Relaxed structures: InN

In InN, every In atom was replaced by Al, Sc or Ga. Each began in the structure of InN, and the atoms and the lattice relaxed within its symmetry.

ScN (P63/mmc), relaxed in PBE (SIESTA):
{"group": "P6_3/mmc", "cell": {"a": 3.732, "c": 4.509}, "sites": [["N", "2c", "1/3", "2/3", 0.25], ["Sc", "2d", "1/3", "2/3", 0.75]]}

ScN (P63mc), held on the lattice of InN, relaxed in PBEsol (our DFT code):
{"group": "P6_3mc", "cell": {"a": 3.537, "c": 5.714}, "sites": [["N", "2b", "1/3", "2/3", 0.3823], ["Sc", "2b", "1/3", "2/3", 0.9977]]}

ScN (P63mc), held on the lattice of InN, relaxed in r2SCAN (our DFT code):
{"group": "P6_3mc", "cell": {"a": 3.548, "c": 5.722}, "sites": [["N", "2b", "1/3", "2/3", 0.3824], ["Sc", "2b", "1/3", "2/3", 0.9976]]}

ScN (P63mc), held on the lattice of InN, relaxed in PBE (SIESTA):
{"group": "P6_3mc", "cell": {"a": 3.611, "c": 5.838}, "sites": [["N", "2b", "1/3", "2/3", 0.3825], ["Sc", "2b", "1/3", "2/3", 0.9975]]}
